Crystal record: GaAl4P3Sb2 (R3m)

The starting structure is that of AlP (F-43m), with 2/5 of the P replaced by Sb and 1/5 of the Al replaced by Ga in one ordered arrangement.

How was it computed?
Structure relaxed by PBEsol in the program VASP. Also run on that structure: the hybrid HSE06 (VASP). Relaxed separately: the machine-learned potential SevenNet-0+D3(BJ).

Computing times, on virtual CPUs of a shared server
Method | k-points | One run
PBEsol (VASP) | 8×8×8 | 4.1 min on 1 CPU
HSE06 (VASP) | 4×4×4 | 5.6 min on 12 CPUs
SevenNet-0+D3(BJ) | n/a | under 1 s on 1 CPU
One run is the wall time to compute the 10-atom cell from scratch, at fixed geometry with those k-points, plus any analysis of its bands, orbitals and charges, which differs between methods.

Spin-orbit coupling is left out of the properties listed below, though the crystal holds Sb. The formation energy's elemental references include orthorhombic P.

Where are the atoms?
The crystal is trigonal, R3m (No. 160, hexagonal axes), with a = 4.055 Å, c = 49.931 Å. Its sites are Al 3a (0, 0, 0), 3a (0, 0, 0.8023), 3a (0, 0, 0.1972), 3a (0, 0, 0.5920); P 3a (0, 0, 0.7548), 3a (0, 0, 0.1497), 3a (0, 0, 0.5446); Ga 3a (0, 0, 0.4076); Sb 3a (0, 0, 0.3548), 3a (0, 0, 0.9470). Ga has 3 P at 2.44 and 1 Sb at 2.64 Å.

What is known of its stability?
At 0 K, PBEsol finds no imaginary vibration at the zone centre.

What does the calculation predict?
Property | Method and value
Band gap (eV) | PBEsol gives 0.00, HSE06 gives 0.54
Formation energy (eV/atom) | PBEsol gives −0.281, SevenNet-0+D3(BJ) gives −0.305
Volume per atom (Å³) | PBEsol gives 23.70, SevenNet-0+D3(BJ) gives 23.21
Bulk modulus (GPa) | SevenNet-0+D3(BJ) gives 66
Highest TO phonon at Γ (cm⁻¹) | PBEsol gives 438, SevenNet-0+D3(BJ) gives 443

It has no band gap in PBEsol.